Crystal record: Zn2Cd2S2SeTe (Amm2)

Zn2Cd2S2SeTe was built from Cd4S2SeTe (Amm2; itself made from CdTe by substitution) by replacing 50% of the Cd by Hg in an ordered pattern, then replacing Hg by Zn.

We optimised the atoms and lattice with plane-wave r2SCAN in VASP, keeping the symmetry. We then ran mBJ (VASP) on the result. For comparison we relaxed it with PBEsol (Quantum ESPRESSO).

Computing times, on virtual CPUs of a shared Intel Xeon server
Method | k-points | One run
r2SCAN (VASP) | 6×4×4 | not given
r2SCAN (GPAW) | 6×4×4 | 9.6 min on 8 CPUs
PBEsol (Quantum ESPRESSO) | 6×4×4 | not given
mBJ (VASP) | 6×4×4 | not given
One run is the wall time to compute the 8-atom cell from scratch, at fixed geometry with those k-points, plus any analysis of its bands, orbitals and charges, which differs between methods.

Spin-orbit coupling is left out of the properties listed below, though the crystal holds Te. The formation energy's elemental references include the S8 molecule.

data_Zn2Cd2S2SeTe
_symmetry_space_group_name_H-M 'Amm2'
_symmetry_Int_Tables_number 38
_cell_length_a 4.179
_cell_length_b 8.197
_cell_length_c 11.856
_cell_angle_alpha 90
_cell_angle_beta 90
_cell_angle_gamma 90
loop_
_atom_site_label
_atom_site_fract_x
_atom_site_fract_y
_atom_site_fract_z
S1 0 0.2504 0.386
Se1 0.5 0 0.11
Zn1 0 0 0.995
Cd1 0.5 0.2393 0.2615
Zn2 0 0 0.4857
Te1 0.5 0 0.6142

Band gap (eV): r2SCAN gives 1.09, mBJ gives 1.92, PBEsol gives 0.55
Formation energy (eV/atom): r2SCAN gives −0.730, PBEsol gives −0.559
Volume per atom (Å³): r2SCAN gives 25.38, PBEsol gives 24.80
Harmonic-mean electron mass (m_e): r2SCAN gives 0.133, mBJ gives 0.215, PBEsol gives 0.086

In r2SCAN the gap is direct; the valence edge is mainly Te p, Se p and S p; the conduction edge is mainly Zn s, Cd s and S s.

At 0 K, the machine-learned potential PET-OMat-S finds no imaginary vibration in a supercell of 16 atoms.